Relaxed structures: Ga2PAs

The amount of O in strained Ga2PAs was varied, by putting it in place of one P atom (site 1 of 2) in cells of 32 and 16 atoms. In each cell the atoms and the lattice normal to the strained plane relaxed.

Ga2PAs (Cm), under +2% of biaxial strain in the (010) plane ({110} on the underlying cubic axes), relaxed in PBEsol:
{"group": "Cm", "cell": {"a": 13.263, "b": 3.884, "c": 6.93, "beta": 100.03}, "sites": [["As", "2a", 0.186, 0.5, 0.5581], ["As", "2a", 0.4375, 0, 0.8134], ["Ga", "2a", 0.0044, 0, 0.0095], ["Ga", "2a", 0.2478, 0, 0.7587], ["Ga", "2a", 0.253, 0.5, 0.2446], ["Ga", "2a", 0.4965, 0, 0.4929], ["P", "2a", 0.1882, 0, 0.0646], ["P", "2a", 0.4365, 0.5, 0.3083]]}

Ga2PAs (Cm), under +2% of biaxial strain in the (010) plane ({110} on the underlying cubic axes), relaxed in r2SCAN:
{"group": "Cm", "cell": {"a": 13.263, "b": 3.897, "c": 6.93, "beta": 100.03}, "sites": [["As", "2a", 0.1861, 0.5, 0.5585], ["As", "2a", 0.4376, 0, 0.8136], ["Ga", "2a", 0.0042, 0, 0.009], ["Ga", "2a", 0.2479, 0, 0.7581], ["Ga", "2a", 0.2528, 0.5, 0.2446], ["Ga", "2a", 0.4966, 0, 0.493], ["P", "2a", 0.1882, 0, 0.0645], ["P", "2a", 0.4366, 0.5, 0.3086]]}

O substituting for P (site 1 of 2) in Ga2PAs (Cm), under +2% of biaxial strain in the (010) plane ({110} on the underlying cubic axes), 12.5% O, relaxed in PBEsol:
32
Lattice="-1.1521 6.5289 -5.7539 5.7733 6.5304 1.9168 6.9339 -0.0016 -7.6779" pbc="T T T"
As 6.922 7.298 -11.48
Ga 11.5 12.996 -11.519
O 5.763 3.998 -9.597
Ga 5.723 6.278 -9.589
P 3.523 7.321 -9.595
As 8.187 10.649 -9.573
Ga 10.559 9.817 -9.417
Ga 4.774 3.3 -7.86
As 9.202 4.082 -7.703
Ga 2.33 6.595 -7.682
Ga 9.282 6.555 -7.668
As 6.924 7.306 -7.703
Ga 6.857 9.813 -7.703
P 5.775 4.075 -5.799
Ga 5.726 6.473 -5.756
P 3.494 7.358 -5.754
P 10.451 7.407 -5.791
As 8.16 10.642 -5.806
Ga 8.037 3.268 -5.718
Ga 3.474 9.749 -5.74
Ga 4.647 3.199 -3.859
Ga 9.287 6.607 -3.859
Ga 6.896 9.843 -3.857
As 2.293 4.113 -3.79
Ga 2.359 6.598 -3.816
As 6.933 7.364 -3.838
P 4.62 10.606 -3.793
As 1.119 0.861 -1.92
Ga 0.858 3.349 -1.925
P 5.755 4.066 -1.927
Ga 5.716 6.465 -1.919
P 3.516 7.399 -1.878

O substituting for P (site 1 of 2) in Ga2PAs (Cm), under +2% of biaxial strain in the (010) plane ({110} on the underlying cubic axes), 12.5% O, relaxed in r2SCAN (doubtful: this method may have relaxed the cell to another structure than the given one):
32
Lattice="-1.153 6.5283 -5.7741 5.7736 6.5306 1.9251 6.9327 -0.0022 -7.7043" pbc="T T T"
As 6.927 7.38 -11.564
Ga 11.494 12.974 -11.546
O 5.792 3.577 -9.632
Ga 5.701 6.646 -9.617
P 3.457 7.412 -9.63
As 8.212 10.643 -9.586
Ga 10.584 9.75 -9.422
Ga 4.807 3.231 -7.917
As 9.181 4.09 -7.755
Ga 9.28 6.55 -7.713
Ga 2.351 6.592 -7.695
As 6.944 7.382 -7.682
Ga 6.871 9.867 -7.705
P 5.774 4.086 -5.846
Ga 5.715 6.483 -5.781
P 3.486 7.371 -5.762
P 10.44 7.359 -5.804
As 8.204 10.647 -5.82
Ga 8.053 3.333 -5.742
Ga 3.464 9.767 -5.749
Ga 4.605 3.274 -3.882
Ga 9.287 6.591 -3.867
As 6.933 7.35 -3.855
Ga 6.91 9.834 -3.886
As 2.236 4.12 -3.8
Ga 2.335 6.595 -3.83
P 4.628 10.587 -3.78
As 1.136 0.797 -1.919
Ga 0.838 3.258 -1.928
P 5.75 4.07 -1.932
Ga 5.722 6.458 -1.927
P 3.51 7.362 -1.905

O substituting for P (site 1 of 2) in Ga2PAs (Cm), under +2% of biaxial strain in the (010) plane ({110} on the underlying cubic axes), 25% O, relaxed in PBEsol:
16
Lattice="1.1567 -6.5308 1.9038 0.0057 -0.0031 7.6017 -6.9268 -0.0016 3.7957" pbc="T T T"
Ga -2.261 -6.416 3.801
P -0.002 -2.449 3.8
Ga -0.046 -0.059 3.8
P -1.095 -5.647 5.738
As -3.421 -2.425 5.69
Ga -1.035 -3.224 5.848
Ga -2.276 -6.494 7.611
As -4.633 -5.764 7.557
Ga -4.69 -3.251 7.582
O -0.063 -2.434 7.604
Ga -0.06 -0.322 7.6
Ga -1.021 -3.251 9.361
P -1.059 -5.709 9.475
As -3.426 -2.426 9.5
As -4.648 -5.738 11.442
Ga -4.821 -3.208 11.414
